Relaxed structures: Se

In pure Se, a fraction x of the Se atoms was replaced by S. Every composition used one cell of 4 atoms, and the atoms and the lattice relaxed.

Se (Pm-3m), relaxed in PBEsol+D3(BJ) (GPAW):
{"group": "Pm-3m", "cell": {"a": 2.754}, "sites": [["Se", "1b", 0.5, 0.5, 0.5]]}

Se (Pm-3m), relaxed in r2SCAN+D4 (VASP):
{"group": "Pm-3m", "cell": {"a": 2.801}, "sites": [["Se", "1b", 0.5, 0.5, 0.5]]}

Se (Pm-3m), relaxed in rev-vdW-DF2 (CP2K):
{"group": "Pm-3m", "cell": {"a": 2.838}, "sites": [["Se", "1b", 0.5, 0.5, 0.5]]}

Se3S (Im-3m), unstable to distortion according to a learned potential, relaxed in PBEsol (VASP):
{"group": "Im-3m", "cell": {"a": 5.463}, "sites": [["S", "2a", 0, 0, 0], ["Se", "6b", 0, 0, 0.5]]}

Se3S (Im-3m), unstable to distortion according to a learned potential, relaxed in PBEsol+D3(BJ) (GPAW):
{"group": "Im-3m", "cell": {"a": 5.401}, "sites": [["S", "2a", 0, 0, 0], ["Se", "6b", 0, 0, 0.5]]}

Se3S (Im-3m), unstable to distortion according to a learned potential, relaxed in r2SCAN+D4 (VASP):
{"group": "Im-3m", "cell": {"a": 5.492}, "sites": [["S", "2a", 0, 0, 0], ["Se", "6b", 0, 0, 0.5]]}

Se3S (Im-3m), unstable to distortion according to a learned potential, relaxed in rev-vdW-DF2 (CP2K):
{"group": "Im-3m", "cell": {"a": 5.563}, "sites": [["S", "2a", 0, 0, 0], ["Se", "6b", 0, 0, 0.5]]}

SeS (P4/mmm), relaxed in PBEsol (VASP):
{"group": "P4/mmm", "cell": {"a": 3.738, "c": 2.739}, "sites": [["S", "1d", 0.5, 0.5, 0.5], ["Se", "1b", 0, 0, 0.5]]}

SeS (P4/mmm), relaxed in PBEsol+D3(BJ) (GPAW):
{"group": "P4/mmm", "cell": {"a": 3.705, "c": 2.693}, "sites": [["S", "1d", 0.5, 0.5, 0.5], ["Se", "1b", 0, 0, 0.5]]}

SeS (P4/mmm), relaxed in rev-vdW-DF2 (CP2K):
{"group": "P4/mmm", "cell": {"a": 3.819, "c": 2.768}, "sites": [["S", "1d", 0.5, 0.5, 0.5], ["Se", "1b", 0, 0, 0.5]]}

SeS3 (Im-3m), unstable to distortion according to a learned potential, relaxed in PBEsol (VASP):
{"group": "Im-3m", "cell": {"a": 5.221}, "sites": [["S", "6b", 0, 0, 0.5], ["Se", "2a", 0, 0, 0]]}

SeS3 (Im-3m), unstable to distortion according to a learned potential, relaxed in PBEsol+D3(BJ) (GPAW):
{"group": "Im-3m", "cell": {"a": 5.164}, "sites": [["S", "6b", 0, 0, 0.5], ["Se", "2a", 0, 0, 0]]}

SeS3 (Im-3m), unstable to distortion according to a learned potential, relaxed in r2SCAN+D4 (VASP):
{"group": "Im-3m", "cell": {"a": 5.252}, "sites": [["S", "6b", 0, 0, 0.5], ["Se", "2a", 0, 0, 0]]}

SeS3 (Im-3m), unstable to distortion according to a learned potential, relaxed in rev-vdW-DF2 (CP2K):
{"group": "Im-3m", "cell": {"a": 5.316}, "sites": [["S", "6b", 0, 0, 0.5], ["Se", "2a", 0, 0, 0]]}

S (Pm-3m), relaxed in PBEsol+D3(BJ) (GPAW):
{"group": "Pm-3m", "cell": {"a": 2.515}, "sites": [["S", "1b", 0.5, 0.5, 0.5]]}

S (Pm-3m), relaxed in r2SCAN+D4 (VASP):
{"group": "Pm-3m", "cell": {"a": 2.559}, "sites": [["S", "1b", 0.5, 0.5, 0.5]]}

S (Pm-3m), relaxed in rev-vdW-DF2 (CP2K):
{"group": "Pm-3m", "cell": {"a": 2.588}, "sites": [["S", "1b", 0.5, 0.5, 0.5]]}
